Orthorhombic MgSb2O5 from first principles

MgSb2O5 was built from MgBi2O5 (Cmcm) by replacing Bi by Sb.

VASP relaxed the cell in PBEsol, with PBE PAW potentials (O, Mg, Sb), a 520 eV cutoff, Gaussian smearing of 0.1 eV. A copy was also relaxed with the machine-learned potential MACE-MPA-0.

Computing times, on virtual CPUs of a shared server
Method | k-points | One run
PBEsol (VASP) | 9×9×3 | 2.4 min on 4 CPUs
SCAN (VASP) | 9×9×3 | 7.1 min on 6 CPUs
MACE-MPA-0 | n/a | under 1 s on 1 CPU
One run is the wall time to compute the 16-atom cell from scratch, at fixed geometry with those k-points, plus any analysis of its bands, orbitals and charges, which differs between methods.

A machine-learned potential finds that this structure, once disturbed, distorts and gains at least 65 meV per atom. The density of states is a broadened average over interpolated bands, and can be 20% or more from the value at the Fermi level itself.

data_MgSb2O5
_symmetry_space_group_name_H-M 'Cmcm'
_symmetry_Int_Tables_number 63
_cell_length_a 4.11
_cell_length_b 10.21
_cell_length_c 10.687
_cell_angle_alpha 90
_cell_angle_beta 90
_cell_angle_gamma 90
loop_
_atom_site_label
_atom_site_fract_x
_atom_site_fract_y
_atom_site_fract_z
O1 0 0.2295 0.25
O2 0 0.6782 0.0789
O3 0 0.0553 0.6111
Mg1 0 0.1934 0.75
Sb1 0 0.1367 0.0704

Method | Formation energy (eV/atom) | Volume per atom (Å³) | Density of states within 0.4 eV of E_F (states/eV per atom)
PBEsol | −1.673 | 14.02 | 0.21
MACE-MPA-0 | −1.727 | 14.42 | n/a

It has no band gap in PBEsol, and the states at the Fermi level are mainly O p and Sb s.

At 0 K, MACE-MPA-0 finds it unstable, with imaginary vibration at the zone centre (down to 205i cm⁻¹).